Crystal record: Ti2FeIr2NiAl2 (P-4m2)

This crystal was derived from Ti2FeIr2PdAl2 (P-4m2) by replacing Pd by Ni.

Method
r2SCAN: meta-GGA DFT (our DFT code), gave the structure
HSE06: hybrid DFT (our DFT code), relaxed for itself
PBEsol: plane-wave DFT (our DFT code), relaxed for itself
PBEsol+SOC: plane-wave DFT (VASP), at the r2SCAN geometry

Computing times, on virtual CPUs of a shared AMD EPYC server
Method | k-points | One run
r2SCAN (our DFT code) | 9×9×6 | 62 s on 1 CPU
PBEsol (our DFT code) | 9×9×6 | 38 s on 1 CPU
PBEsol+SOC (VASP) | 9×9×6 | not given
r2SCAN-L (VASP) | 9×9×6 | not given
HSE06 (our DFT code) | 7×7×5 | 91 s on 4 CPUs
HSEsol (our DFT code) | 7×7×5 | 77 s on 4 CPUs
RPA@PBEsol (VASP) | n/a | not given
PBEsol+DMFT (w2dynamics) | 10×10×8 | not given
One run is the wall time to compute the 8-atom cell from scratch, at fixed geometry with those k-points, plus any analysis of its bands, orbitals and charges, which differs between methods. The RPA's time for a cell covers about twenty starts of its program, on the primitive cell and several k-meshes, which count as one run. DMFT's k-points and times are for primitive cells, which can have fewer atoms, and one run covers its bands and all the iterations of its loop.

The properties listed below are for a state with no moment on Fe or Ni. HSE06 tends to make a metal's bands too wide and its moments too large, so a GGA is often nearer to measurement. The density of states is a broadened average over interpolated bands, and can be 20% or more from the value at the Fermi level itself.

Structure
The crystal is tetragonal, P-4m2 (No. 115), with a = 4.217 Å, c = 5.989 Å. Its sites are Al 2g (1/2, 0, 0.251); Ti 2g (0, 1/2, 0.249); Fe 1a (0, 0, 0); Ni 1c (1/2, 1/2, 1/2); Ir 1b (1/2, 1/2, 0), 1d (0, 0, 1/2).

Properties
Formation energy (eV/atom): r2SCAN gives −0.827, HSE06 gives −0.847, PBEsol gives −0.810
Volume per atom (Å³): r2SCAN gives 13.31, HSE06 gives 13.23, PBEsol gives 13.16
Bulk modulus (GPa): HSE06 gives 225, PBEsol gives 222
Density of states at E_F (states/eV per atom): r2SCAN gives 0.37, HSE06 gives 0.26, PBEsol gives 0.56, PBEsol+SOC gives 0.57
Shear modulus (GPa): HSE06 gives 108, PBEsol gives 93
Debye temperature from elasticity (K): HSE06 gives 458, PBEsol gives 426
Highest phonon at Γ (cm⁻¹): r2SCAN gives 410, HSE06 gives 422, PBEsol gives 389

It has no band gap in r2SCAN. It has none in HSE06 or HSEsol either. Dynamical mean-field theory (PBEsol+DMFT in w2dynamics; U = 6.6 eV and J = 0.82 eV on Fe d; U = 8.5 eV and J = 0.93 eV on Ni d; U = 3.7 eV and J = 0.57 eV on Ti d) describes the paramagnet at 600 K. Such results depend on U and J. The paramagnet is a Fermi liquid. It has a mass enhancement of 1.4 and no large unscreened d moment.

Stability
At 0 K, r2SCAN finds no imaginary vibration at the zone centre. The RPA's numerical error is about 5 meV per atom in a crystal with a clear gap and 15 in one without (40 in a magnetic metal), or at times three times that, so it doesn't resolve smaller differences. Its formation energies count from magnetic elements whose own energies can be 0.1 to 0.2 eV per atom off. In RPA@PBEsol (VASP), at the r2SCAN geometry and so with some strain energy, this crystal's formation energy from the elements is −0.783 eV/atom.